Relaxed structures: Rb2CaNiF6

One point defect at a time was put into Rb2CaNiF6: F vacancy; Ca-on-Rb antisite. The perfect cell has 30 atoms. Its lattice was held, and the atoms relaxed.

Rb2CaNiF6 (Fm-3m), spin-polarized, relaxed in r2SCAN:
{"group": "Fm-3m", "cell": {"a": 8.492}, "sites": [["Ca", "4a", 0, 0, 0], ["F", "24e", 0, 0, 0.2626], ["Ni", "4b", 0, 0, 0.5], ["Rb", "8c", 0.25, 0.25, 0.25]]}

Rb2CaNiF6 (Fm-3m), spin-polarized, relaxed in PBEsol:
{"group": "Fm-3m", "cell": {"a": 8.461}, "sites": [["Ca", "4a", 0, 0, 0], ["F", "24e", 0, 0, 0.2625], ["Ni", "4b", 0, 0, 0.5], ["Rb", "8c", 0.25, 0.25, 0.25]]}

A neutral F vacancy in Rb2CaNiF6 (Fm-3m), 30-atom cell, spin-polarized, relaxed in r2SCAN:
{"group": "Fmm2", "cell": {"a": 8.492, "b": 25.476, "c": 8.492}, "sites": [["Ca", "4a", 0, 0, 0.3302], ["Ca", "8c", 0, 0.1663, 0.8348], ["F", "4a", 0, 0, 0.5816], ["F", "8c", 0, 0.0791, 0.846], ["F", "8c", 0, 0.0872, 0.3209], ["F", "8c", 0, 0.1651, 0.5701], ["F", "8c", 0, 0.1684, 0.0959], ["F", "8c", 0, 0.2459, 0.335], ["F", "8d", 0.2392, 0, 0.8339], ["F", "16e", 0.2371, 0.1666, 0.3327], ["Ni", "4a", 0, 0, 0.8517], ["Ni", "8c", 0, 0.1667, 0.3315], ["Rb", "8b", 0.25, 0.25, 0.0835], ["Rb", "16e", 0.2411, 0.0834, 0.5829]]}

A neutral F vacancy in Rb2CaNiF6 (Fm-3m), 30-atom cell, spin-polarized, relaxed in PBEsol:
{"group": "Fmm2", "cell": {"a": 8.461, "b": 25.382, "c": 8.461}, "sites": [["Ca", "4a", 0, 0, 0.3302], ["Ca", "8c", 0, 0.1662, 0.8353], ["F", "4a", 0, 0, 0.5781], ["F", "8c", 0, 0.0787, 0.8515], ["F", "8c", 0, 0.0868, 0.3153], ["F", "8c", 0, 0.1641, 0.5705], ["F", "8c", 0, 0.169, 0.0956], ["F", "8c", 0, 0.2461, 0.3361], ["F", "8d", 0.239, 0, 0.8352], ["F", "16e", 0.2374, 0.1663, 0.3326], ["Ni", "4a", 0, 0, 0.8522], ["Ni", "8c", 0, 0.1666, 0.3311], ["Rb", "8b", 0.25, 0.25, 0.0837], ["Rb", "16e", 0.2402, 0.0834, 0.5824]]}

A neutral Ca-on-Rb antisite in Rb2CaNiF6 (Fm-3m), 30-atom cell, spin-polarized, relaxed in r2SCAN:
30
Lattice="4.246 0 4.246 4.246 0 -4.246 0 12.7379 -4.246" pbc="T T T"
F 4.225 8.508 -6.443
Ni 4.264 4.25 -4.288
F 4.141 6.274 -4.276
F 2.007 8.547 -4.191
Ca 4.227 8.502 -4.214
F 6.463 8.459 -4.212
F 4.214 10.742 -4.234
F 4.566 2.234 -4.082
F 6.185 12.719 -3.796
Ca 6.351 2.085 -2.583
F 3.947 4.285 -2.27
Rb 6.414 6.329 -2.154
Rb 2.115 2.159 -2.135
Rb 2.074 10.661 -2.087
F 4.733 0.42 -2.044
Rb 2.134 6.454 -2.049
F 4.246 8.522 -1.986
Rb 6.327 10.543 -2.048
F 6.344 3.453 -0.757
F 2.141 0.035 -0.181
Ca 4.362 4.217 -0.066
F 4.35 6.452 -0.008
Ni 4.243 8.501 0.032
F 4.19 10.557 0.048
Ni 4.19 0.031 0.061
Ca 8.38 0.042 0.066
F 3.945 2.045 0.225
F 2.208 4.108 0.417
F 3.586 0.368 2.218
F 4.59 4.285 2.182

A neutral Ca-on-Rb antisite in Rb2CaNiF6 (Fm-3m), 30-atom cell, spin-polarized, relaxed in PBEsol:
30
Lattice="4.2303 0 4.2303 4.2303 0 -4.2303 0 12.6908 -4.2303" pbc="T T T"
F 4.208 8.472 -6.419
Ni 4.264 4.222 -4.27
F 4.114 6.233 -4.266
F 6.433 8.411 -4.206
F 2.008 8.525 -4.179
Ca 4.212 8.468 -4.206
F 4.211 10.71 -4.229
F 4.569 2.227 -4.072
Ca 6.324 2.088 -2.549
F 3.926 4.244 -2.266
Rb 2.109 2.14 -2.118
Rb 6.397 6.334 -2.145
Rb 2.131 6.44 -2.055
Rb 2.064 10.615 -2.091
F 4.715 0.432 -2.035
F 4.234 8.489 -1.994
Rb 6.3 10.494 -2.049
F 6.338 3.461 -0.731
F 2.133 0.02 -0.193
Ca 4.341 4.199 -0.061
F 4.358 6.4 -0.019
Ni 4.228 8.468 0.025
F 4.158 10.542 0.046
Ni 4.163 0.034 0.065
Ca 8.345 0.044 0.067
F 3.909 2.037 0.229
F 2.19 4.107 0.448
F 6.15 0.003 0.454
F 3.556 0.369 2.211
F 4.593 4.256 2.185
